Crystal record: TaCoW2 (F-43m)

This crystal was modelled from TaNbW2 (F-43m; itself made from TaW3 by substitution) by replacing Nb by Co.

Method
Structure relaxed by PBEsol in the program VASP. Also run on that structure: LDA (GPAW). Relaxed separately: the machine-learned potential SevenNet-0.

Computing times, on virtual CPUs of a shared Intel Xeon server
Method | k-points | One run
PBEsol (VASP) | 11×11×11 | not given
LDA (GPAW) | 11×11×11 | 3.4 min on 2 CPUs
SevenNet-0 | n/a | under 1 s on 1 CPU
One run is the wall time to compute the 4-atom cell from scratch, at fixed geometry with those k-points, plus any analysis of its bands, orbitals and charges, which differs between methods.

The Fermi velocity is from interpolated bands, which at times puts it 10 to 20% too low. The density of states is a broadened average over interpolated bands, and can be 20% or more from the value at the Fermi level itself. Bulk TaCoW2 was computed with parallel spins. At its relaxed geometry under PBEsol, the lower of two antiparallel starts ends about 15 meV per magnetic atom lower, so the moment, gap and stability given are not the ground state's.

Structure
Cubic, F-43m (No. 216), with a = 6.207 Å
Co 4c (1/4, 1/4, 1/4)
Ta 4a (0, 0, 0)
W 4d (1/4, 1/4, 3/4), 4b (0, 0, 1/2)

Properties
Property | PBEsol | SevenNet-0 | LDA
Formation energy (eV/atom) | 0.080 | −0.106 | n/a
Spin moment per atom (μB) | 0.39 | n/a | 0.32
Volume per atom (Å³) | 14.95 | 15.30 | n/a
Bulk modulus (GPa) | 262 | 284 | n/a
Density of states at E_F (states/eV per atom) | 0.80 | n/a | 0.98
Shear modulus (GPa) | 96 | 41 | n/a
Debye temperature from elasticity (K) | 324 | 215 | n/a
Highest phonon at Γ (cm⁻¹) | 200 | 133 | n/a
Mean Fermi velocity (10⁵ m/s) | 2.8 | n/a | 2.8

It has no band gap in PBEsol, and the states at the Fermi level are mainly Co d and W d.

Stability
At 0 K, PBEsol finds no imaginary vibration at the zone centre. In PBEsol it is unstable against its elements.